Relaxed structures: W2SSeTe2

In W2SSeTe2, every W atom was replaced by Nb, Mo, Sn or Re. Each began in the structure of W2SSeTe2, and the atoms and the lattice relaxed within its symmetry.

Nb2SSeTe2 (P3m1), relaxed in r2SCAN+rVV10 (VASP):
{"group": "P3m1", "cell": {"a": 3.524, "c": 13.363}, "sites": [["Nb", "1a", 0, 0, 0.248], ["Nb", "1c", "2/3", "1/3", 0.7576], ["S", "1a", 0, 0, 0.8666], ["Se", "1a", 0, 0, 0.6325], ["Te", "1c", "2/3", "1/3", 0.1057], ["Te", "1c", "2/3", "1/3", 0.3896]]}

Sn2SSeTe2 (P3m1), unstable to distortion according to a learned potential, relaxed in r2SCAN+rVV10 (VASP):
{"group": "P3m1", "cell": {"a": 3.939, "c": 12.332}, "sites": [["S", "1a", 0, 0, 0.871], ["Se", "1a", 0, 0, 0.5898], ["Sn", "1a", 0, 0, 0.2535], ["Sn", "1c", "2/3", "1/3", 0.7535], ["Te", "1c", "2/3", "1/3", 0.1056], ["Te", "1c", "2/3", "1/3", 0.4267]]}

Re2SSeTe2 (P3m1), unstable to distortion according to a learned potential, relaxed in r2SCAN+rVV10 (VASP):
{"group": "P3m1", "cell": {"a": 3.423, "c": 13.113}, "sites": [["Re", "1a", 0, 0, 0.2467], ["Re", "1c", "2/3", "1/3", 0.7582], ["S", "1a", 0, 0, 0.8627], ["Se", "1a", 0, 0, 0.638], ["Te", "1c", "2/3", "1/3", 0.1078], ["Te", "1c", "2/3", "1/3", 0.3865]]}

Re2SSeTe2 (P3m1), held on the lattice of W2SSeTe2, relaxed in r2SCAN+rVV10 (VASP):
{"group": "P3m1", "cell": {"a": 3.38, "c": 13.565}, "sites": [["Re", "1a", 0, 0, 0.2469], ["Re", "1c", "2/3", "1/3", 0.7579], ["S", "1a", 0, 0, 0.8603], ["Se", "1a", 0, 0, 0.64], ["Te", "1c", "2/3", "1/3", 0.11], ["Te", "1c", "2/3", "1/3", 0.3849]]}

Re2SSeTe2 (P3m1), held on the lattice of W2SSeTe2, relaxed in rev-vdW-DF2 (VASP):
{"group": "P3m1", "cell": {"a": 3.377, "c": 13.448}, "sites": [["Re", "1a", 0, 0, 0.2473], ["Re", "1c", "2/3", "1/3", 0.7578], ["S", "1a", 0, 0, 0.862], ["Se", "1a", 0, 0, 0.6363], ["Te", "1c", "2/3", "1/3", 0.1073], ["Te", "1c", "2/3", "1/3", 0.3894]]}
